Relaxed structures: ZrFeSb

Films of ZrFeSb were cut with (10-10) or (11-20) faces. Each has the bulk's composition, and bare surfaces. Indices refer to the conventional cell of the ordered crystal (P63mc). The in-plane lattice was held at the bulk's, and all atoms relaxed.

ZrFeSb (P63mc), spin-polarized, relaxed in r2SCAN+rVV10:
{"group": "P6_3mc", "cell": {"a": 4.391, "c": 6.683}, "sites": [["Fe", "2b", "1/3", "2/3", 0.1544], ["Sb", "2b", "1/3", "2/3", 0.7515], ["Zr", "2a", 0, 0, 0.0017]]}

The (10-10) surface of ZrFeSb (P63mc), 11.2 Å film, spin-polarized, relaxed in r2SCAN:
18
Lattice="4.4055 0 0 0 6.725 0 0 0 22.9397" pbc="T T F"
Sb 0 5.014 6.33
Fe 0 2.315 6.354
Zr 2.203 6.707 7.612
Zr 2.203 3.37 7.713
Sb 0 1.633 8.915
Fe 0 5.721 8.905
Fe 2.203 2.326 10.187
Sb 2.203 5.06 10.194
Zr 0 3.344 11.437
Zr 0 6.706 11.503
Sb 2.203 1.697 12.745
Fe 2.203 5.689 12.753
Fe 0 2.358 14.035
Sb 0 4.995 14.024
Zr 2.203 0.007 15.226
Zr 2.203 3.345 15.328
Sb 0 1.651 16.609
Fe 0 5.677 16.585

The (10-10) surface of ZrFeSb (P63mc), 11.2 Å film, spin-polarized, relaxed in PBEsol:
18
Lattice="4.304 0 0 0 6.6454 0 0 0 22.9397" pbc="T T F"
Sb 0 4.954 6.406
Fe 0 2.312 6.559
Zr 2.152 0.001 7.73
Zr 2.152 3.334 7.8
Sb 0 1.589 9.02
Fe 0 5.585 8.954
Fe 2.152 2.367 10.203
Sb 2.152 4.97 10.255
Zr 0 3.313 11.455
Zr 0 6.635 11.484
Sb 2.152 1.647 12.685
Fe 2.152 5.69 12.737
Sb 0 4.912 13.92
Fe 0 2.262 13.986
Zr 2.152 0.011 15.14
Zr 2.152 3.324 15.21
Fe 0 5.635 16.38
Sb 0 1.631 16.533

The (10-10) surface of ZrFeSb (P63mc), 11.2 Å film, spin-polarized, relaxed in r2SCAN+rVV10:
18
Lattice="4.3906 0 0 0 6.6829 0 0 0 22.9397" pbc="T T F"
Sb 0 4.987 6.338
Fe 0 2.286 6.359
Zr 2.195 6.672 7.62
Zr 2.195 3.353 7.72
Sb 0 1.625 8.923
Fe 0 5.676 8.913
Fe 2.195 2.307 10.189
Sb 2.195 5.032 10.198
Zr 0 3.33 11.436
Zr 0 6.671 11.503
Sb 2.195 1.69 12.742
Fe 2.195 5.648 12.75
Fe 0 2.335 14.026
Sb 0 4.966 14.017
Zr 2.195 0.012 15.22
Zr 2.195 3.33 15.319
Sb 0 1.646 16.601
Fe 0 5.628 16.58

The (11-20) surface of ZrFeSb (P63mc), 10.8 Å film, spin-polarized, relaxed in r2SCAN:
30
Lattice="6.725 0 0 0 7.6306 0 0 0 21.608" pbc="T T F"
Sb 1.667 1.342 6.24
Sb 5.03 6.289 6.24
Fe 5.67 1.29 6.341
Fe 2.307 6.34 6.341
Zr 0.009 3.827 6.601
Zr 3.371 3.803 6.601
Zr 6.72 0.011 8.548
Zr 3.357 7.62 8.548
Fe 2.294 2.538 8.603
Sb 5.026 2.518 8.638
Sb 1.663 5.113 8.638
Fe 5.656 5.093 8.603
Fe 5.74 1.241 10.804
Sb 1.685 1.262 10.804
Zr 3.349 3.826 10.804
Zr 6.711 3.804 10.804
Fe 2.378 6.39 10.804
Sb 5.048 6.369 10.804
Fe 2.294 2.538 13.005
Sb 5.026 2.518 12.97
Sb 1.663 5.113 12.97
Fe 5.656 5.093 13.005
Zr 6.72 0.011 13.06
Zr 3.357 7.62 13.06
Zr 0.009 3.827 15.007
Zr 3.371 3.803 15.007
Fe 5.67 1.29 15.268
Fe 2.307 6.34 15.268
Sb 1.667 1.342 15.368
Sb 5.03 6.289 15.368

The (11-20) surface of ZrFeSb (P63mc), 10.8 Å film, spin-polarized, relaxed in PBEsol (doubtful):
30
Lattice="6.6454 0 0 0 7.4547 0 0 0 21.608" pbc="T T F"
Sb 1.634 1.283 6.324
Sb 4.957 6.172 6.324
Fe 5.637 1.255 6.554
Fe 2.315 6.2 6.554
Zr 3.32 3.717 6.696
Zr 6.642 3.738 6.696
Zr 0.023 0.019 8.59
Fe 2.254 2.504 8.624
Fe 5.577 4.951 8.624
Zr 3.346 7.436 8.59
Sb 4.923 2.453 8.72
Sb 1.6 5.002 8.72
Sb 1.66 1.217 10.804
Fe 5.714 1.236 10.804
Zr 3.309 3.747 10.804
Zr 6.631 3.707 10.804
Fe 2.392 6.218 10.804
Sb 4.983 6.238 10.804
Sb 4.923 2.453 12.888
Sb 1.6 5.002 12.888
Zr 0.023 0.019 13.018
Fe 2.254 2.504 12.984
Fe 5.577 4.951 12.984
Zr 3.346 7.436 13.018
Zr 3.32 3.717 14.912
Zr 6.642 3.738 14.912
Fe 5.637 1.255 15.054
Fe 2.315 6.2 15.054
Sb 1.634 1.283 15.284
Sb 4.957 6.172 15.284

The (11-20) surface of ZrFeSb (P63mc), 10.8 Å film, spin-polarized, relaxed in r2SCAN+rVV10:
30
Lattice="6.6829 0 0 0 7.6047 0 0 0 21.608" pbc="T T F"
Sb 1.66 1.334 6.245
Sb 5.002 6.27 6.245
Fe 5.622 1.287 6.347
Fe 2.281 6.317 6.347
Zr 0.015 3.815 6.607
Zr 3.356 3.789 6.607
Zr 0.001 0.012 8.551
Fe 2.271 2.528 8.608
Sb 4.997 2.509 8.645
Sb 1.655 5.096 8.645
Fe 5.612 5.076 8.608
Zr 3.343 7.593 8.551
Fe 5.7 1.237 10.804
Sb 1.678 1.256 10.804
Zr 3.333 3.813 10.804
Zr 6.675 3.792 10.804
Sb 5.019 6.348 10.804
Fe 2.358 6.368 10.804
Fe 2.271 2.528 13
Sb 4.997 2.509 12.963
Sb 1.655 5.096 12.963
Fe 5.612 5.076 13
Zr 0.001 0.012 13.057
Zr 3.343 7.593 13.057
Zr 0.015 3.815 15.001
Zr 3.356 3.789 15.001
Fe 5.622 1.287 15.261
Fe 2.281 6.317 15.261
Sb 1.66 1.334 15.363
Sb 5.002 6.27 15.363
